Relaxed structures: ScTiN2

Hydrostatic pressure was applied to ScTiN2. The atoms and the lattice relaxed at each pressure.

ScTiN2 (P4/mmm), at 5 GPa, relaxed in r2SCAN (VASP):
{"group": "P4/mmm", "cell": {"a": 3.071, "c": 4.329}, "sites": [["N", "1b", 0, 0, 0.5], ["N", "1c", 0.5, 0.5, 0], ["Sc", "1a", 0, 0, 0], ["Ti", "1d", 0.5, 0.5, 0.5]]}

ScTiN2 (P4/mmm), at 5 GPa, relaxed in PBEsol (VASP):
{"group": "P4/mmm", "cell": {"a": 3.046, "c": 4.294}, "sites": [["N", "1b", 0, 0, 0.5], ["N", "1c", 0.5, 0.5, 0], ["Sc", "1a", 0, 0, 0], ["Ti", "1d", 0.5, 0.5, 0.5]]}

ScTiN2 (P4/mmm), at 5 GPa, relaxed in LDA (GPAW):
{"group": "P4/mmm", "cell": {"a": 3.018, "c": 4.254}, "sites": [["N", "1b", 0, 0, 0.5], ["N", "1c", 0.5, 0.5, 0], ["Sc", "1a", 0, 0, 0], ["Ti", "1d", 0.5, 0.5, 0.5]]}

ScTiN2 (P4/mmm), at 10 GPa, relaxed in r2SCAN (VASP):
{"group": "P4/mmm", "cell": {"a": 3.053, "c": 4.304}, "sites": [["N", "1b", 0, 0, 0.5], ["N", "1c", 0.5, 0.5, 0], ["Sc", "1a", 0, 0, 0], ["Ti", "1d", 0.5, 0.5, 0.5]]}

ScTiN2 (P4/mmm), at 10 GPa, relaxed in PBEsol (VASP):
{"group": "P4/mmm", "cell": {"a": 3.028, "c": 4.269}, "sites": [["N", "1b", 0, 0, 0.5], ["N", "1c", 0.5, 0.5, 0], ["Sc", "1a", 0, 0, 0], ["Ti", "1d", 0.5, 0.5, 0.5]]}

ScTiN2 (P4/mmm), at 10 GPa, relaxed in LDA (GPAW):
{"group": "P4/mmm", "cell": {"a": 3.001, "c": 4.231}, "sites": [["N", "1b", 0, 0, 0.5], ["N", "1c", 0.5, 0.5, 0], ["Sc", "1a", 0, 0, 0], ["Ti", "1d", 0.5, 0.5, 0.5]]}

ScTiN2 (P4/mmm), at 15 GPa, relaxed in r2SCAN (VASP):
{"group": "P4/mmm", "cell": {"a": 3.036, "c": 4.28}, "sites": [["N", "1b", 0, 0, 0.5], ["N", "1c", 0.5, 0.5, 0], ["Sc", "1a", 0, 0, 0], ["Ti", "1d", 0.5, 0.5, 0.5]]}

ScTiN2 (P4/mmm), at 15 GPa, relaxed in PBEsol (VASP):
{"group": "P4/mmm", "cell": {"a": 3.011, "c": 4.246}, "sites": [["N", "1b", 0, 0, 0.5], ["N", "1c", 0.5, 0.5, 0], ["Sc", "1a", 0, 0, 0], ["Ti", "1d", 0.5, 0.5, 0.5]]}

ScTiN2 (P4/mmm), at 15 GPa, relaxed in LDA (GPAW):
{"group": "P4/mmm", "cell": {"a": 2.986, "c": 4.21}, "sites": [["N", "1b", 0, 0, 0.5], ["N", "1c", 0.5, 0.5, 0], ["Sc", "1a", 0, 0, 0], ["Ti", "1d", 0.5, 0.5, 0.5]]}
